Relaxed structures: Ta4Nb3

In Ta4Nb3, a fraction x of the Nb atoms was replaced by V. Every composition used one cell of 14 atoms with 6 of these sites, and the atoms and the lattice relaxed.

Ta4Nb3 (C2/m), relaxed in PBEsol (Quantum ESPRESSO):
{"group": "C2/m", "cell": {"a": 8.014, "b": 4.634, "c": 7.149, "beta": 112.19}, "sites": [["Nb", "2a", 0, 0, 0], ["Nb", "4i", 0.0704, 0.5, 0.7115], ["Ta", "4i", 0.1416, 0, 0.425], ["Ta", "4i", 0.2143, 0.5, 0.143]]}

Ta4V3 (C2/m), relaxed in PBEsol (Quantum ESPRESSO):
{"group": "C2/m", "cell": {"a": 7.736, "b": 4.467, "c": 6.85, "beta": 112.05}, "sites": [["Ta", "4i", 0.1388, 0, 0.4164], ["Ta", "4i", 0.2117, 0.5, 0.1353], ["V", "2a", 0, 0, 0], ["V", "4i", 0.0697, 0.5, 0.7092]]}
